Relaxed structures: Ti3TaCo4Al4

Biaxial strain was applied to Ti3TaCo4Al4 in the (001) plane. Positive strain is tensile. Indices refer to the conventional cell of the ordered crystal (Pmm2). On the tetragonal axes of the simpler crystal in which Al and Ti aren't told apart, (001) is of the type {001}. The atoms and the rest of the lattice relaxed, so that the only stress is the imposed one.

Ti3TaCo4Al4 (Pmm2), -0.5% biaxial strain in the (001) plane, relaxed in r2SCAN:
{"group": "Pmm2", "cell": {"a": 3.649, "b": 3.709, "c": 12.03}, "sites": [["Al", "1a", 0, 0, 0.5042], ["Al", "1b", 0, 0.5, 0.0072], ["Al", "1b", 0, 0.5, 0.3352], ["Al", "1d", 0.5, 0.5, 0.8324], ["Co", "1b", 0, 0.5, 0.6621], ["Co", "1c", 0.5, 0, 0.9983], ["Co", "1d", 0.5, 0.5, 0.1625], ["Co", "1d", 0.5, 0.5, 0.496], ["Ta", "1a", 0, 0, 0.8403], ["Ti", "1a", 0, 0, 0.1626], ["Ti", "1c", 0.5, 0, 0.3387], ["Ti", "1c", 0.5, 0, 0.6605]]}

Ti3TaCo4Al4 (Pmm2), -0.5% biaxial strain in the (001) plane, relaxed in PBEsol:
{"group": "Pmm2", "cell": {"a": 3.633, "b": 3.693, "c": 11.986}, "sites": [["Al", "1a", 0, 0, 0.504], ["Al", "1b", 0, 0.5, 0.0074], ["Al", "1b", 0, 0.5, 0.3349], ["Al", "1d", 0.5, 0.5, 0.8322], ["Co", "1b", 0, 0.5, 0.6621], ["Co", "1c", 0.5, 0, 0.999], ["Co", "1d", 0.5, 0.5, 0.1627], ["Co", "1d", 0.5, 0.5, 0.4965], ["Ta", "1a", 0, 0, 0.8396], ["Ti", "1a", 0, 0, 0.1632], ["Ti", "1c", 0.5, 0, 0.3378], ["Ti", "1c", 0.5, 0, 0.6607]]}

Ti3TaCo4Al4 (Pmm2), +0.5% biaxial strain in the (001) plane, relaxed in r2SCAN:
{"group": "Pmm2", "cell": {"a": 3.685, "b": 3.747, "c": 11.895}, "sites": [["Al", "1a", 0, 0, 0.5044], ["Al", "1b", 0, 0.5, 0.0076], ["Al", "1b", 0, 0.5, 0.335], ["Al", "1d", 0.5, 0.5, 0.8324], ["Co", "1b", 0, 0.5, 0.6632], ["Co", "1c", 0.5, 0, 0.997], ["Co", "1d", 0.5, 0.5, 0.1626], ["Co", "1d", 0.5, 0.5, 0.4964], ["Ta", "1a", 0, 0, 0.8408], ["Ti", "1a", 0, 0, 0.1619], ["Ti", "1c", 0.5, 0, 0.3388], ["Ti", "1c", 0.5, 0, 0.6599]]}

Ti3TaCo4Al4 (Pmm2), +0.5% biaxial strain in the (001) plane, relaxed in PBEsol:
{"group": "Pmm2", "cell": {"a": 3.669, "b": 3.73, "c": 11.844}, "sites": [["Al", "1a", 0, 0, 0.5042], ["Al", "1b", 0, 0.5, 0.0078], ["Al", "1b", 0, 0.5, 0.3348], ["Al", "1d", 0.5, 0.5, 0.832], ["Co", "1b", 0, 0.5, 0.6631], ["Co", "1c", 0.5, 0, 0.9977], ["Co", "1d", 0.5, 0.5, 0.1628], ["Co", "1d", 0.5, 0.5, 0.4968], ["Ta", "1a", 0, 0, 0.8403], ["Ti", "1a", 0, 0, 0.1625], ["Ti", "1c", 0.5, 0, 0.3379], ["Ti", "1c", 0.5, 0, 0.6602]]}

Ti3TaCo4Al4 (Pmm2), +1% biaxial strain in the (001) plane, relaxed in r2SCAN:
{"group": "Pmm2", "cell": {"a": 3.704, "b": 3.765, "c": 11.826}, "sites": [["Al", "1a", 0, 0, 0.5045], ["Al", "1b", 0, 0.5, 0.0077], ["Al", "1b", 0, 0.5, 0.335], ["Al", "1d", 0.5, 0.5, 0.8324], ["Co", "1b", 0, 0.5, 0.6638], ["Co", "1c", 0.5, 0, 0.9964], ["Co", "1d", 0.5, 0.5, 0.1627], ["Co", "1d", 0.5, 0.5, 0.4966], ["Ta", "1a", 0, 0, 0.8409], ["Ti", "1a", 0, 0, 0.1616], ["Ti", "1c", 0.5, 0, 0.3388], ["Ti", "1c", 0.5, 0, 0.6596]]}

Ti3TaCo4Al4 (Pmm2), +1% biaxial strain in the (001) plane, relaxed in PBEsol:
{"group": "Pmm2", "cell": {"a": 3.687, "b": 3.748, "c": 11.769}, "sites": [["Al", "1a", 0, 0, 0.5043], ["Al", "1b", 0, 0.5, 0.008], ["Al", "1b", 0, 0.5, 0.3347], ["Al", "1d", 0.5, 0.5, 0.832], ["Co", "1b", 0, 0.5, 0.6636], ["Co", "1c", 0.5, 0, 0.997], ["Co", "1d", 0.5, 0.5, 0.1629], ["Co", "1d", 0.5, 0.5, 0.497], ["Ta", "1a", 0, 0, 0.8405], ["Ti", "1a", 0, 0, 0.1623], ["Ti", "1c", 0.5, 0, 0.3379], ["Ti", "1c", 0.5, 0, 0.6599]]}

Ti3TaCo4Al4 (Pmm2), +1% biaxial strain in the (001) plane, other dimensions held, relaxed in r2SCAN:
{"group": "Pmm2", "cell": {"a": 3.704, "b": 3.765, "c": 11.963}, "sites": [["Al", "1a", 0, 0, 0.5047], ["Al", "1b", 0, 0.5, 0.0075], ["Al", "1b", 0, 0.5, 0.335], ["Al", "1d", 0.5, 0.5, 0.8323], ["Co", "1b", 0, 0.5, 0.6636], ["Co", "1c", 0.5, 0, 0.9965], ["Co", "1d", 0.5, 0.5, 0.1624], ["Co", "1d", 0.5, 0.5, 0.4964], ["Ta", "1a", 0, 0, 0.8409], ["Ti", "1a", 0, 0, 0.1618], ["Ti", "1c", 0.5, 0, 0.339], ["Ti", "1c", 0.5, 0, 0.6601]]}

Ti3TaCo4Al4 (Pmm2), +1% biaxial strain in the (001) plane, other dimensions held, relaxed in PBEsol:
{"group": "Pmm2", "cell": {"a": 3.687, "b": 3.748, "c": 11.915}, "sites": [["Al", "1a", 0, 0, 0.5044], ["Al", "1b", 0, 0.5, 0.0077], ["Al", "1b", 0, 0.5, 0.3347], ["Al", "1d", 0.5, 0.5, 0.8319], ["Co", "1b", 0, 0.5, 0.6634], ["Co", "1c", 0.5, 0, 0.9972], ["Co", "1d", 0.5, 0.5, 0.1625], ["Co", "1d", 0.5, 0.5, 0.4968], ["Ta", "1a", 0, 0, 0.8404], ["Ti", "1a", 0, 0, 0.1624], ["Ti", "1c", 0.5, 0, 0.3381], ["Ti", "1c", 0.5, 0, 0.6604]]}
